MnFe3Co4B4 (Amm2)

MnFe3Co4B4 was built from FeCoB (Fmmm; itself made from Fe2B by substitution) by replacing 25% of the Fe by Mn in an ordered pattern.

Structure relaxed by PBEsol in a DFT program. Also run on that structure: r2SCAN. Relaxed separately: the machine-learned potential PET-OMat-S.

Computing times, on virtual CPUs of a shared Intel Xeon (Granite Rapids) server
Method | k-points | One run
PBEsol | 7×6×6 | 1.8 min on 4 CPUs
r2SCAN | 7×6×6 | 4.7 min on 2 CPUs
PET-OMat-S | n/a | under 1 s on 1 CPU
One run is the wall time to compute the 12-atom cell from scratch, at fixed geometry with those k-points, plus any analysis of its bands, orbitals and charges, which differs between methods.

The density of states is a broadened average over interpolated bands, and can be 20% or more from the value at the Fermi level itself. The formation energy's elemental references include antiferromagnetic fcc Mn. Bulk MnFe3Co4B4 was computed with parallel spins. At its relaxed geometry under PBEsol, one antiparallel start ends about 55 meV per magnetic atom higher, and no other order was tried.

Property | PBEsol | PET-OMat-S | r2SCAN
Formation energy (eV/atom) | −0.355 | −0.284 | n/a
Spin moment per atom (μB) | 0.81 | n/a | 1.17
Volume per atom (Å³) | 8.49 | 8.82 | n/a
Bulk modulus (GPa) | n/a | 208 | n/a
Density of states within 0.4 eV of E_F (states/eV per atom) | 0.87 | n/a | 0.62

It has no band gap in PBEsol, and the states at the Fermi level are mainly Co d and Fe d.

At 0 K, PET-OMat-S finds no imaginary vibration at the zone centre.

The crystal is orthorhombic (Amm2). Its primitive cell in POSCAR format:
MnFe3Co4B4
1.0
-4.1042 0 0
0 -3.4603 -3.5857
0 -3.4603 3.5857
B Mn Fe Co
4 1 3 4
Direct
0.7494 0.4996 0.9994
0.2506 0.9994 0.4996
0.2506 0.4996 0.9994
0.7494 0.9994 0.4996
0.5 0.3354 0.3354
0 0.8353 0.8353
0.5 0.6626 0.6626
0 0.1682 0.1682
0.5 0.8363 0.1633
0 0.337 0.664
0.5 0.1633 0.8363
0 0.664 0.337